Relaxed structures: TiW2Al5

One point defect at a time was put into TiW2Al5: Ti vacancy; Al-on-Ti antisite; Al-on-W antisite (next to 12 Al). The perfect cell has 32 atoms. Its lattice was held, and the atoms relaxed.

TiW2Al5 (P4/mmm), relaxed in r2SCAN+SOC:
{"group": "P4/mmm", "cell": {"a": 3.872, "c": 8.088}, "sites": [["Al", "1c", 0.5, 0.5, 0], ["Al", "4i", 0, 0.5, 0.2499], ["Ti", "1b", 0, 0, 0.5], ["W", "1a", 0, 0, 0], ["W", "1d", 0.5, 0.5, 0.5]]}

A neutral Ti vacancy in TiW2Al5 (P4/mmm), 32-atom cell, relaxed in r2SCAN:
{"group": "I4/mmm", "cell": {"a": 7.733, "c": 16.228}, "sites": [["Al", "8f", 0.25, 0.25, 0.25], ["Al", "16n", 0, 0.2446, 0.1227], ["Al", "16n", 0, 0.2523, 0.3764], ["Ti", "2b", 0, 0, 0.5], ["Ti", "4c", 0, 0.5, 0], ["W", "4d", 0, 0.5, 0.25], ["W", "4e", 0, 0, 0.252], ["W", "8h", 0.2458, 0.2458, 0]]}

A neutral Ti vacancy in TiW2Al5 (P4/mmm), 32-atom cell, relaxed in PBEsol:
{"group": "I4/mmm", "cell": {"a": 7.709, "c": 16.208}, "sites": [["Al", "8f", 0.25, 0.25, 0.25], ["Al", "16n", 0, 0.2445, 0.1224], ["Al", "16n", 0, 0.2521, 0.3767], ["Ti", "2b", 0, 0, 0.5], ["Ti", "4c", 0, 0.5, 0], ["W", "4d", 0, 0.5, 0.25], ["W", "4e", 0, 0, 0.2521], ["W", "8h", 0.2457, 0.2457, 0]]}

A neutral Ti vacancy in TiW2Al5 (P4/mmm), 32-atom cell, relaxed in r2SCAN+SOC:
{"group": "I4/mmm", "cell": {"a": 7.744, "c": 16.176}, "sites": [["Al", "8f", 0.25, 0.25, 0.25], ["Al", "16n", 0, 0.2445, 0.1228], ["Al", "16n", 0, 0.2523, 0.3765], ["Ti", "2b", 0, 0, 0.5], ["Ti", "4c", 0, 0.5, 0], ["W", "4d", 0, 0.5, 0.25], ["W", "4e", 0, 0, 0.2524], ["W", "8h", 0.2454, 0.2454, 0]]}

A neutral Al-on-Ti antisite in TiW2Al5 (P4/mmm), 32-atom cell, relaxed in r2SCAN:
{"group": "I4/mmm", "cell": {"a": 7.733, "c": 16.228}, "sites": [["Al", "2a", 0, 0, 0], ["Al", "8f", 0.25, 0.25, 0.25], ["Al", "16n", 0, 0.2479, 0.1276], ["Al", "16n", 0, 0.2529, 0.378], ["Ti", "2b", 0, 0, 0.5], ["Ti", "4c", 0, 0.5, 0], ["W", "4d", 0, 0.5, 0.25], ["W", "4e", 0, 0, 0.257], ["W", "8h", 0.2359, 0.2359, 0]]}

A neutral Al-on-Ti antisite in TiW2Al5 (P4/mmm), 32-atom cell, relaxed in PBEsol:
{"group": "I4/mmm", "cell": {"a": 7.709, "c": 16.208}, "sites": [["Al", "2a", 0, 0, 0], ["Al", "8f", 0.25, 0.25, 0.25], ["Al", "16n", 0, 0.2483, 0.1275], ["Al", "16n", 0, 0.2526, 0.3784], ["Ti", "2b", 0, 0, 0.5], ["Ti", "4c", 0, 0.5, 0], ["W", "4d", 0, 0.5, 0.25], ["W", "4e", 0, 0, 0.2571], ["W", "8h", 0.2361, 0.2361, 0]]}

A neutral Al-on-Ti antisite in TiW2Al5 (P4/mmm), 32-atom cell, relaxed in r2SCAN+SOC:
{"group": "I4/mmm", "cell": {"a": 7.744, "c": 16.176}, "sites": [["Al", "2a", 0, 0, 0], ["Al", "8f", 0.25, 0.25, 0.25], ["Al", "16n", 0, 0.2477, 0.1276], ["Al", "16n", 0, 0.2529, 0.3781], ["Ti", "2b", 0, 0, 0.5], ["Ti", "4c", 0, 0.5, 0], ["W", "4d", 0, 0.5, 0.25], ["W", "4e", 0, 0, 0.2574], ["W", "8h", 0.2355, 0.2355, 0]]}

A neutral Al-on-W antisite (next to 12 Al) in TiW2Al5 (P4/mmm), 32-atom cell, relaxed in r2SCAN:
{"group": "I4/mmm", "cell": {"a": 7.733, "c": 16.228}, "sites": [["Al", "2a", 0, 0, 0], ["Al", "8h", 0.2469, 0.2469, 0], ["Al", "16n", 0, 0.2502, 0.3746], ["Al", "16n", 0, 0.251, 0.1249], ["Ti", "4d", 0, 0.5, 0.25], ["Ti", "4e", 0, 0, 0.2494], ["W", "2b", 0, 0, 0.5], ["W", "4c", 0, 0.5, 0], ["W", "8f", 0.25, 0.25, 0.25]]}

A neutral Al-on-W antisite (next to 12 Al) in TiW2Al5 (P4/mmm), 32-atom cell, relaxed in PBEsol:
{"group": "I4/mmm", "cell": {"a": 7.709, "c": 16.208}, "sites": [["Al", "2a", 0, 0, 0], ["Al", "8h", 0.2482, 0.2482, 0], ["Al", "16n", 0, 0.2495, 0.3742], ["Al", "16n", 0, 0.2518, 0.1255], ["Ti", "4d", 0, 0.5, 0.25], ["Ti", "4e", 0, 0, 0.2488], ["W", "2b", 0, 0, 0.5], ["W", "4c", 0, 0.5, 0], ["W", "8f", 0.25, 0.25, 0.25]]}

A neutral Al-on-W antisite (next to 12 Al) in TiW2Al5 (P4/mmm), 32-atom cell, relaxed in r2SCAN+SOC:
{"group": "I4/mmm", "cell": {"a": 7.744, "c": 16.176}, "sites": [["Al", "2a", 0, 0, 0], ["Al", "8h", 0.2471, 0.2471, 0], ["Al", "16n", 0, 0.2502, 0.3746], ["Al", "16n", 0, 0.251, 0.1249], ["Ti", "4d", 0, 0.5, 0.25], ["Ti", "4e", 0, 0, 0.2497], ["W", "2b", 0, 0, 0.5], ["W", "4c", 0, 0.5, 0], ["W", "8f", 0.25, 0.25, 0.25]]}
